Crystal record: Ta3VGa4 (Cm)

Ta3VGa4 was derived from TaGa (Cmcm) by replacing 25% of the Ta by V in an ordered pattern.

r2SCAN: meta-GGA DFT, gave the structure
HSE06: hybrid DFT, relaxed for itself
PBEsol: plane-wave DFT, relaxed for itself
SevenNet-0: machine-learned potential, relaxed for itself

Computing times, on virtual CPUs of a shared AMD EPYC server
Method | k-points | One run
r2SCAN | 11×11×11 | 3.9 min on 2 CPUs
PBEsol | 11×11×11 | 2.2 min on 2 CPUs
r2SCAN+rVV10+SOC | 11×11×11 | 5.7 min on 8 CPUs
HSE06 | 9×9×9 | 95 s on 16 CPUs
SevenNet-0 | n/a | under 1 s on 1 CPU
PBEsol+DMFT (w2dynamics) | 8×8×8 | not given
One run is the wall time to compute the 8-atom cell from scratch, at fixed geometry with those k-points, plus any analysis of its bands, orbitals and charges, which differs between methods. DMFT's k-points and times are for primitive cells, which can have fewer atoms, and one run covers its bands and all the iterations of its loop.

HSE06 tends to make a metal's bands too wide and its moments too large, so a GGA is often nearer to measurement. The density of states is a broadened average over interpolated bands, and can be 20% or more from the value at the Fermi level itself. The k-mesh alone changes the proportions of a cell here by 15.8%, so axial ratios and single lattice constants are uncertain by about that much.

data_Ta3VGa4
_symmetry_space_group_name_H-M 'Cm'
_symmetry_Int_Tables_number 8
_cell_length_a 6.529
_cell_length_b 7.845
_cell_length_c 5.227
_cell_angle_alpha 90
_cell_angle_beta 109.75
_cell_angle_gamma 90
loop_
_atom_site_label
_atom_site_fract_x
_atom_site_fract_y
_atom_site_fract_z
Ga1 0.7831 0 0.8495
Ga2 0.3811 0 0.8401
Ga3 0.4193 0.245 0.1536
V1 0.7229 0 0.3452
Ta1 0.2019 0 0.2987
Ta2 0.0362 0.2059 0.6796

Property | Method and value
Formation energy (eV/atom) | r2SCAN gives −0.222, HSE06 gives −0.258, PBEsol gives −0.205, SevenNet-0 gives −0.218
Volume per atom (Å³) | r2SCAN gives 15.75, HSE06 gives 15.84, PBEsol gives 15.52, SevenNet-0 gives 15.93
Density of states within 0.4 eV of E_F (states/eV per atom) | r2SCAN gives 0.37, HSE06 gives 0.26, PBEsol gives 0.42

It has no band gap in r2SCAN, and the states at the Fermi level are mainly Ta d and V d. It has none in HSE06 either. Dynamical mean-field theory (PBEsol+DMFT in w2dynamics; U = 4.9 eV and J = 0.64 eV on V d) describes the paramagnet at 600 K. Such results depend on U and J. The paramagnet is a Fermi liquid. It has a mass enhancement of 1.2 and no large unscreened d moment.

At 0 K, r2SCAN finds no imaginary vibration at the zone centre, though PBEsol finds a vibration that is very soft or unstable.